Magnetic moments of Co4SO7 (I-4m2)

The starting structure is that of Be4TeO7 (F-43m), with Be replaced by Co, and Te replaced by S.

VASP relaxed the atoms and the lattice in PBE+U, with PBE PAW potentials (O, S, Co), a 520 eV cutoff, Gaussian smearing of 0.05 eV, U = 3.32 eV on Co d and 5×5×5 k-points along the computed cell's own vectors. r2SCAN was run once at that geometry, with no U, from the same starting spins. The spins are collinear and spin–orbit coupling is left out, so no moment has an orbital part. An atom's moment is the part within a sphere round it, so the atoms' moments needn't add up to the cell's. In a test, such moments on V to Ni lay typically 0.2 to 0.4 μB from measured ordered moments. In a test, a search of spin orders like the one below ended with antiparallel spins for three in four known antiferromagnets, and with parallel ones for seven in eight ferromagnets.

Computing times, on virtual CPUs of a shared server
Method | k-points | Work | Runs | Total CPU time
PBE+U (VASP) | 5×5×5 | 1 cell of 12 atoms, relaxed | 20 | 25 h
r2SCAN (VASP) | 5×5×5 | 1 cell of 12 atoms, fixed geometry | 1 | 25 min
A total includes any relaxation, mostly from another method's geometry, and further runs for band edges, spin states, other properties or references, whose cells and meshes can differ.

The relaxed crystal lies within 0.1 Å of the higher symmetry F-43m. In a test of crystals so near a higher symmetry, about one in twenty had stopped over 1 meV per atom short of its minimum. In a metal, r2SCAN tends to overstate moments. The PBE+U formation energy is against the pure elements, each relaxed by the same method but with no U on Co. It includes the fitted corrections of Wang et al. (2021) that the Materials Project uses: −0.687 eV for each O and −1.638 eV for each Co. In a test on known compounds, such values lay typically 0.05 eV per atom from measured enthalpies, and over 0.18 in one case of ten. It doesn't show whether the crystal is stable against other compounds.

The crystal is tetragonal (I-4m2). Its 12-atom cell in fractional coordinates:
a, b, c = 5.792, 5.792, 5.804 Å; α, β, γ = 59.93°, 59.93°, 60.14°
O 0.75 0.75 0.75
O 0.7868 0.2132 0.7868
O 0.7868 0.2132 0.2132
O 0.2132 0.7868 0.7868
O 0.2132 0.7868 0.2132
O 0.7902 0.7902 0.2098
O 0.2098 0.2098 0.7902
S 0 0 0
Co 0.1442 0.6216 0.6171
Co 0.6216 0.1442 0.6171
Co 0.6171 0.6171 0.6216
Co 0.6171 0.6171 0.1442

Spin moments in μB, in the same order of atoms:
PBE+U: 0.00 0.00 0.00 0.00 0.00 −0.12 0.12 0.00 2.48 2.48 −2.48 −2.48
r2SCAN: 0.00 0.00 0.00 0.00 0.00 −0.17 0.17 0.00 2.39 2.39 −2.39 −2.39

Property | Method and value
Net spin moment of the 12-atom cell | PBE+U gives 0.00 μB, r2SCAN gives 0.00 μB
Formation energy | PBE+U gives −1.067 eV/atom
Volume | PBE+U gives 11.47 Å³ per atom

In PBE+U the state given has antiparallel spins that cancel, and no gap or one of under 0.1 eV. Its spins started with sizes of 4 μB on Co. The crystal was first relaxed from a start with parallel spins, and two other patterns of signs were then tried at that geometry. The lower lay 84 meV per atom of Co below the first state, so it was relaxed in its turn and is the one given. The first had parallel spins, with a net moment of 10.00 μB for this cell. An order that wasn't tried may lie lower. The relaxation kept the symmetry of the atoms and their starting spins. Any distortions of under 0.02 Å were then averaged out. The crystal started in the space group F-43m and ended in I-4m2. That change may belong to this one state at 0 K, and need not be seen in a sample.